Crystal record: KRbTa2O6 (C2/m)

KRbTa2O6 was built from RbTaO3 (C2/m) by replacing 50% of the Rb by K in an ordered pattern.

Method
PBEsol: plane-wave DFT (VASP), gave the structure
HSE06: hybrid DFT (VASP), at the PBEsol geometry
SevenNet-l3i5: machine-learned potential, relaxed for itself
r2SCAN: meta-GGA DFT (VASP), at the PBEsol geometry

Computing times, on virtual CPUs of a shared server
Method | k-points | One run
PBEsol (VASP) | 3×3×3 | 5.7 min on 1 CPU
r2SCAN (VASP) | 3×3×3 | 2.1 min on 6 CPUs
HSE06 (VASP) | 2×2×2 | 4.3 min on 12 CPUs
SevenNet-l3i5 | n/a | 1.3 s on 1 CPU
One run is the wall time to compute the 20-atom cell from scratch, at fixed geometry with those k-points, plus any analysis of its bands, orbitals and charges, which differs between methods.

Properties
Property | Method and value
Band gap (eV) | PBEsol gives 3.59, HSE06 gives 5.11, r2SCAN gives 4.11
Formation energy (eV/atom) | PBEsol gives −2.705, SevenNet-l3i5 gives −2.642
Volume per atom (Å³) | PBEsol gives 16.07, SevenNet-l3i5 gives 16.77
Bulk modulus (GPa) | SevenNet-l3i5 gives 65

In PBEsol the gap is indirect; the valence edge is mainly O p; the conduction edge is mainly Ta d.

Stability
At 0 K, SevenNet-l3i5 finds a vibration that is very soft or unstable.

Structure
data_KRbTa2O6
_symmetry_space_group_name_H-M 'C2/m'
_symmetry_Int_Tables_number 12
_cell_length_a 9.637
_cell_length_b 8.456
_cell_length_c 7.927
_cell_angle_alpha 90
_cell_angle_beta 95.66
_cell_angle_gamma 90
loop_
_atom_site_label
_atom_site_fract_x
_atom_site_fract_y
_atom_site_fract_z
O1 0.8776 0 0.0559
O2 0.3897 0.1584 0.1089
O3 0.3291 0 0.4269
O4 0.1243 0.1714 0.2156
K1 0.6606 0 0.2261
Rb1 0 0.2365 0.5
Ta1 0 0.1896 0
Ta2 0.262 0 0.2041

K has 8 O at 2.60 to 3.00 Å; Rb has 4 O at 2.71 to 2.80 Å; Ta has 6 O at 1.82 to 2.35 Å.